K4AuICl2 (P2/m)

This crystal was derived from Rb4AuICl2 (P2/m) by replacing Rb by K.

We optimised the atoms and lattice with plane-wave r2SCAN in our DFT code, keeping the symmetry. We then ran the hybrid DD-RSH-CAM (our DFT code) on the result. For comparison we relaxed it with PBEsol (our DFT code) and the machine-learned potential MACE-MPA-0.

Computing times, on virtual CPUs of a shared AMD EPYC server
Method | k-points | One run
r2SCAN (our DFT code) | 3×6×3 | 54 s on 1 CPU
PBEsol (our DFT code) | 3×6×3 | 32 s on 1 CPU
r2SCAN+SOC (our DFT code) | 3×6×3 | 61 s on 2 CPUs
HSE06 (VASP) | 2×3×2 | not given
DD-RSH-CAM (our DFT code) | 2×3×2 | 74 s on 1 CPU
HSE06+BSE (VASP) | 3×5×3 | not given
MACE-MPA-0 | n/a | under 1 s on 1 CPU
One run is the wall time to compute the 8-atom cell from scratch, at fixed geometry with those k-points, plus any analysis of its bands, orbitals and charges, which differs between methods. One run of DD-RSH-CAM (our DFT code) leaves out the run for its permittivity. The time of a method with +BSE in its name includes its semilocal bands and screening, but not the run whose gap it borrows.

Spin-orbit coupling is left out of the properties listed below, though the crystal holds I. The formation energy's elemental references include the I2 molecule. DD-RSH-CAM is a range-separated dielectric-dependent hybrid on PBE, with full exact exchange at short range and a share 1/ε∞ at long range. Its range is here the published mean, and isn't fitted. By the cell's electronic permittivity in r2SCAN, 1/ε∞ is 36.0%.

data_K4AuICl2
_symmetry_space_group_name_H-M 'P2/m'
_symmetry_Int_Tables_number 10
_cell_length_a 8.021
_cell_length_b 4.635
_cell_length_c 8.161
_cell_angle_alpha 90
_cell_angle_beta 109.16
_cell_angle_gamma 90
loop_
_atom_site_label
_atom_site_fract_x
_atom_site_fract_y
_atom_site_fract_z
Cl1 0 0.5 0.5
Cl2 0.5 0 0.5
K1 0.2356 0 0.7239
K2 0.2514 0.5 0.2712
I1 0.5 0.5 0
Au1 0 0 0

Property | r2SCAN | PBEsol | MACE-MPA-0 | DD-RSH-CAM
Band gap (eV) | 3.46 | 3.09 | n/a | 4.59
Formation energy (eV/atom) | −1.617 | −1.398 | −1.488 | n/a
Volume per atom (Å³) | 35.82 | 34.82 | 37.37 | n/a
Mean static permittivity | 5.4 | 6.0 | n/a | n/a
Bulk modulus (GPa) | n/a | 15 | 15 | n/a
Harmonic-mean electron mass (m_e) | 0.584 | 0.569 | n/a | n/a
Long-wavelength refractive index | 1.67 | 1.72 | n/a | n/a
Shear modulus (GPa) | n/a | 8 | 7 | n/a
Debye temperature from elasticity (K) | n/a | 155 | 148 | n/a

In r2SCAN the gap is direct; the valence edge is mainly Au s; the conduction edge is mainly K s and Au p. Excitons were added by the Bethe-Salpeter equation (HSE06+BSE, in VASP), on PBEsol bands moved rigidly to the gap of HSE06. In tests, such excitons' binding energies lay up to 35% above those of published calculations. The ions are held still. In a polar crystal their screening weakens the real binding, at times severalfold if it is well under 1 eV. HSE06's gap is often 1 to 3 eV too narrow in a wide-gap crystal, and about 1 eV in a thin film, which puts the excitons too low by as much, and an index up to 15% too high. In HSE06+BSE, the lowest direct exciton's binding energy is 1.27 eV and the lowest bright exciton's energy is 2.41 eV. The binding energy counts from the smallest direct gap, and that exciton is dark or weak.

At 0 K, r2SCAN finds no imaginary vibration at the zone centre.